Relaxed structures: NbPd2

In NbPd2, every Nb atom was replaced by Ti, Mo or W. Each began in the structure of NbPd2, and the atoms and the lattice relaxed within its symmetry.

NbPd2 (Immm), relaxed in r2SCAN+rVV10 (VASP):
{"group": "Immm", "cell": {"a": 2.831, "b": 3.931, "c": 8.412}, "sites": [["Nb", "2a", 0, 0, 0], ["Pd", "4i", 0, 0, 0.3333]]}

NbPd2 (Immm), relaxed in TM (VASP):
{"group": "Immm", "cell": {"a": 2.816, "b": 3.92, "c": 8.378}, "sites": [["Nb", "2a", 0, 0, 0], ["Pd", "4i", 0, 0, 0.3335]]}

TiPd2 (Immm), relaxed in r2SCAN (VASP):
{"group": "Immm", "cell": {"a": 3.084, "b": 3.422, "c": 8.659}, "sites": [["Pd", "4i", 0, 0, 0.3422], ["Ti", "2a", 0, 0, 0]]}

TiPd2 (Immm), relaxed in PBEsol (VASP):
{"group": "Immm", "cell": {"a": 2.981, "b": 3.501, "c": 8.515}, "sites": [["Pd", "4i", 0, 0, 0.3407], ["Ti", "2a", 0, 0, 0]]}

TiPd2 (Immm), relaxed in LDA (GPAW) (doubtful: it relaxed to a cell whose proportions differ from the given one's by over 8%):
{"group": "Immm", "cell": {"a": 2.882, "b": 3.567, "c": 8.393}, "sites": [["Pd", "4i", 0, 0, 0.3392], ["Ti", "2a", 0, 0, 0]]}

TiPd2 (Immm), relaxed in TM (VASP):
{"group": "Immm", "cell": {"a": 3.01, "b": 3.494, "c": 8.565}, "sites": [["Pd", "4i", 0, 0, 0.3404], ["Ti", "2a", 0, 0, 0]]}

MoPd2 (Immm), unstable to distortion according to a learned potential, relaxed in LDA (GPAW):
{"group": "Immm", "cell": {"a": 2.704, "b": 3.891, "c": 8.096}, "sites": [["Mo", "2a", 0, 0, 0], ["Pd", "4i", 0, 0, 0.3347]]}

MoPd2 (Immm), unstable to distortion according to a learned potential, relaxed in TM (VASP):
{"group": "Immm", "cell": {"a": 2.736, "b": 3.939, "c": 8.187}, "sites": [["Mo", "2a", 0, 0, 0], ["Pd", "4i", 0, 0, 0.3343]]}

WPd2 (Immm), relaxed in LDA (GPAW):
{"group": "Immm", "cell": {"a": 2.72, "b": 3.886, "c": 8.1}, "sites": [["Pd", "4i", 0, 0, 0.3349], ["W", "2a", 0, 0, 0]]}

WPd2 (Immm), relaxed in TM (VASP):
{"group": "Immm", "cell": {"a": 2.75, "b": 3.929, "c": 8.191}, "sites": [["Pd", "4i", 0, 0, 0.3346], ["W", "2a", 0, 0, 0]]}

WPd2 (Immm), held on the lattice of NbPd2, relaxed in r2SCAN (VASP):
{"group": "Immm", "cell": {"a": 2.832, "b": 3.927, "c": 8.419}, "sites": [["Pd", "4i", 0, 0, 0.336], ["W", "2a", 0, 0, 0]]}

WPd2 (Immm), held on the lattice of NbPd2, relaxed in PBEsol (VASP):
{"group": "Immm", "cell": {"a": 2.805, "b": 3.905, "c": 8.344}, "sites": [["Pd", "4i", 0, 0, 0.3358], ["W", "2a", 0, 0, 0]]}

WPd2 (Immm), held on the lattice of NbPd2, relaxed in LDA (GPAW):
{"group": "Immm", "cell": {"a": 2.779, "b": 3.881, "c": 8.275}, "sites": [["Pd", "4i", 0, 0, 0.3357], ["W", "2a", 0, 0, 0]]}

WPd2 (Immm), held on the lattice of NbPd2, relaxed in TM (VASP):
{"group": "Immm", "cell": {"a": 2.816, "b": 3.92, "c": 8.379}, "sites": [["Pd", "4i", 0, 0, 0.3355], ["W", "2a", 0, 0, 0]]}
